Relaxed structures: CrI3

One point defect at a time was put into CrI3: Cr vacancy; I vacancy; H interstitial. The perfect cell has 24 atoms. Its lattice was held, and the atoms relaxed.

CrI3 (P-31m), spin-polarized, relaxed in r2SCAN+D3(BJ):
{"group": "P-31m", "cell": {"a": 6.887, "c": 6.786}, "sites": [["Cr", "2c", "1/3", "2/3", 0], ["I", "6k", 0, 0.3511, 0.7699]]}

CrI3 (P-31m), spin-polarized, relaxed in rVV10:
{"group": "P-31m", "cell": {"a": 6.917, "c": 6.689}, "sites": [["Cr", "2c", "1/3", "2/3", 0], ["I", "6k", 0, 0.3482, 0.2354]]}

CrI3 (P-31m), spin-polarized, relaxed in r2SCAN+rVV10:
{"group": "P-31m", "cell": {"a": 6.878, "c": 6.766}, "sites": [["Cr", "2c", "1/3", "2/3", 0], ["I", "6k", 0, 0.3505, 0.7692]]}

A neutral Cr vacancy in CrI3 (P-31m), 24-atom cell, spin-polarized, relaxed in r2SCAN+D3(BJ):
{"group": "R32", "cell": {"a": 11.929, "c": 20.359}, "sites": [["Cr", "6c", 0, 0, 0.3329], ["Cr", "9d", 0, 0.3272, 0], ["I", "18f", 0.0996, 0.2169, 0.5899], ["I", "18f", 0.1008, 0.2165, 0.2574], ["I", "18f", 0.103, 0.2239, 0.9214]]}

A neutral Cr vacancy in CrI3 (P-31m), 24-atom cell, spin-polarized, relaxed in rVV10:
{"group": "R32", "cell": {"a": 11.981, "c": 20.068}, "sites": [["Cr", "6c", 0, 0, 0.3325], ["Cr", "9d", 0, 0.3223, 0], ["I", "18f", 0.1016, 0.218, 0.2561], ["I", "18f", 0.1019, 0.2182, 0.5884], ["I", "18f", 0.103, 0.2216, 0.9194]]}

A neutral Cr vacancy in CrI3 (P-31m), 24-atom cell, spin-polarized, relaxed in r2SCAN+rVV10:
{"group": "R32", "cell": {"a": 11.914, "c": 20.299}, "sites": [["Cr", "6c", 0, 0, 0.3328], ["Cr", "9d", 0, 0.3271, 0], ["I", "18f", 0.1001, 0.2171, 0.5897], ["I", "18f", 0.101, 0.2168, 0.2571], ["I", "18f", 0.1031, 0.2234, 0.9213]]}

A neutral I vacancy in CrI3 (P-31m), 24-atom cell, spin-polarized, relaxed in r2SCAN+D3(BJ):
23
Lattice="3.4436 5.9646 -6.7862 3.4436 -5.9646 -6.7862 -6.8873 0 -6.7862" pbc="T T T"
I 1.29 -1.99 -15.25
I 1.29 1.99 -15.25
I -2.256 -3.897 -15.083
I -2.405 0 -15.082
I 4.532 0 -15.137
I -2.256 3.897 -15.083
Cr 0.053 -3.817 -13.691
Cr 0.053 3.817 -13.691
Cr -3.456 -1.99 -13.534
Cr -3.456 1.99 -13.534
I -1.232 -2.16 -11.966
I 2.403 0 -12.03
I -1.232 2.16 -11.966
I 1.21 -2.08 -8.331
I -2.478 0 -8.28
I 1.21 2.08 -8.331
Cr 0.005 -3.985 -6.8
Cr 0.005 3.985 -6.8
I 2.211 -3.873 -5.196
I -1.251 -2.103 -5.239
I 2.405 0 -5.191
I -1.251 2.103 -5.239
I 2.211 3.873 -5.196

A neutral I vacancy in CrI3 (P-31m), 24-atom cell, spin-polarized, relaxed in rVV10:
23
Lattice="3.4586 5.9904 -6.6892 3.4586 -5.9904 -6.6892 -6.9172 0 -6.6892" pbc="T T T"
I 1.27 -1.982 -15.055
I 1.27 1.982 -15.055
I 4.552 0 -14.968
I -2.275 -3.952 -14.888
I -2.396 0 -14.901
I -2.275 3.952 -14.888
Cr 0.058 -3.856 -13.498
Cr 0.058 3.856 -13.498
Cr 3.457 -1.989 -13.389
Cr 3.457 1.989 -13.389
Cr -3.469 -2.003 -13.34
Cr -3.469 2.003 -13.34
I -1.218 -2.168 -11.766
I 2.393 0 -11.814
I -1.218 2.168 -11.766
I 1.207 -2.075 -8.247
I -2.453 0 -8.216
I 1.207 2.075 -8.247
I 2.225 -3.906 -5.082
I -1.248 -2.082 -5.129
I 2.406 0 -5.081
I -1.248 2.082 -5.129
I 2.225 3.906 -5.082

A neutral I vacancy in CrI3 (P-31m), 24-atom cell, spin-polarized, relaxed in r2SCAN+rVV10:
23
Lattice="3.4392 5.9569 -6.7662 3.4392 -5.9569 -6.7662 -6.8784 0 -6.7662" pbc="T T T"
I 1.283 -1.987 -15.205
I 1.283 1.987 -15.205
I 4.527 0 -15.096
I -2.255 -3.896 -15.043
I -2.399 0 -15.044
I -2.255 3.896 -15.043
Cr 0.052 -3.819 -13.648
Cr 0.052 3.819 -13.648
Cr -3.452 -1.988 -13.496
Cr -3.452 1.988 -13.496
I 2.396 0 -11.989
I -1.227 -2.153 -11.928
I -1.227 2.153 -11.928
I 1.206 -2.075 -8.312
I -2.466 0 -8.266
I 1.206 2.075 -8.312
Cr 0.004 -3.98 -6.779
Cr 0.004 3.98 -6.779
I 2.21 -3.87 -5.176
I -1.245 -2.095 -5.218
I 2.398 0 -5.173
I -1.245 2.095 -5.218
I 2.21 3.87 -5.176

A neutral H interstitial in CrI3 (P-31m), 24-atom cell, spin-polarized, relaxed in r2SCAN+D3(BJ):
{"group": "C2/m", "cell": {"a": 15.22, "b": 11.929, "c": 9.669, "beta": 107.67}, "sites": [["Cr", "4h", 0, 0.3348, 0.5], ["Cr", "8j", 0.1642, 0.1702, 0.8366], ["H", "2a", 0, 0, 0], ["I", "4i", 0.0245, 0, 0.8147], ["I", "4i", 0.1276, 0.5, 0.5232], ["I", "4i", 0.2125, 0.5, 0.1421], ["I", "8j", 0.0308, 0.3299, 0.7935], ["I", "8j", 0.1332, 0.1738, 0.543], ["I", "8j", 0.1956, 0.1755, 0.1289]]}

A neutral H interstitial in CrI3 (P-31m), 24-atom cell, spin-polarized, relaxed in rVV10:
{"group": "C2/m", "cell": {"a": 15.061, "b": 11.981, "c": 9.622, "beta": 106.7}, "sites": [["Cr", "4h", 0, 0.3348, 0.5], ["Cr", "8j", 0.165, 0.1701, 0.8362], ["H", "2a", 0, 0, 0], ["I", "4i", 0.0234, 0, 0.8102], ["I", "4i", 0.1303, 0.5, 0.5227], ["I", "4i", 0.2088, 0.5, 0.1425], ["I", "8j", 0.03, 0.3309, 0.7965], ["I", "8j", 0.1349, 0.1727, 0.5397], ["I", "8j", 0.1946, 0.1736, 0.1315]]}

A neutral H interstitial in CrI3 (P-31m), 24-atom cell, spin-polarized, relaxed in r2SCAN+rVV10:
{"group": "C2/m", "cell": {"a": 15.18, "b": 11.914, "c": 9.649, "beta": 107.58}, "sites": [["Cr", "4h", 0, 0.3349, 0.5], ["Cr", "8j", 0.1642, 0.17, 0.8364], ["H", "2a", 0, 0, 0], ["I", "4i", 0.0245, 0, 0.814], ["I", "4i", 0.128, 0.5, 0.5234], ["I", "4i", 0.2118, 0.5, 0.1422], ["I", "8j", 0.0307, 0.3302, 0.7939], ["I", "8j", 0.1334, 0.1737, 0.5425], ["I", "8j", 0.1954, 0.175, 0.1292]]}
